Trigonal Sn2Cd5SeTe6 from first principles

Sn2Cd5SeTe6 was modelled from Sn2Ge5SeTe6 (R3m; itself made from GeTe by substitution) by replacing Ge by Cd.

Method
PBEsol: plane-wave DFT, gave the structure
PET-MAD-S 1.6: machine-learned potential, relaxed for itself

Computing times, on virtual CPUs of a shared AMD EPYC server
Method | k-points | One run
PBEsol | 8×8×8 | 3.5 min on 2 CPUs
HSE06 | 4×4×4 | 2 min on 8 CPUs
PET-MAD-S 1.6 | n/a | under 1 s on 1 CPU
One run is the wall time to compute the 14-atom cell from scratch, at fixed geometry with those k-points, plus any analysis of its bands, orbitals and charges, which differs between methods.

A machine-learned potential finds that this structure, once disturbed, distorts and gains at least 39 meV per atom. The density of states is a broadened average over interpolated bands, and can be 20% or more from the value at the Fermi level itself.

Structure
data_Sn2Cd5SeTe6
_symmetry_space_group_name_H-M 'R3m'
_symmetry_Int_Tables_number 160
_cell_length_a 4.269
_cell_length_b 4.269
_cell_length_c 72.846
_cell_angle_alpha 90
_cell_angle_beta 90
_cell_angle_gamma 120
loop_
_atom_site_label
_atom_site_fract_x
_atom_site_fract_y
_atom_site_fract_z
Cd1 0 0 0.0019
Cd2 0 0 0.7152
Cd3 0 0 0.4286
Cd4 0 0 0.142
Cd5 0 0 0.2882
Se1 0 0 0.4969
Sn1 0 0 0.8523
Sn2 0 0 0.5717
Te1 0 0 0.358
Te2 0 0 0.0722
Te3 0 0 0.7864
Te4 0 0 0.2124
Te5 0 0 0.9304
Te6 0 0 0.6437

Properties
Property | PBEsol | PET-MAD-S 1.6
Formation energy (eV/atom) | −0.301 | −0.401
Volume per atom (Å³) | 27.37 | 28.62
Bulk modulus (GPa) | n/a | 48
Density of states within 0.4 eV of E_F (states/eV per atom) | 0.31 | n/a
Highest phonon at Γ (cm⁻¹) | 146 | 135

It has no band gap in PBEsol. With 10×10×10 k-points in place of 8×8×8, PBEsol gives a density of states within 0.4 eV of E_F of 0.28 states/eV per atom.

Stability
At 0 K, PBEsol finds no imaginary vibration at the zone centre.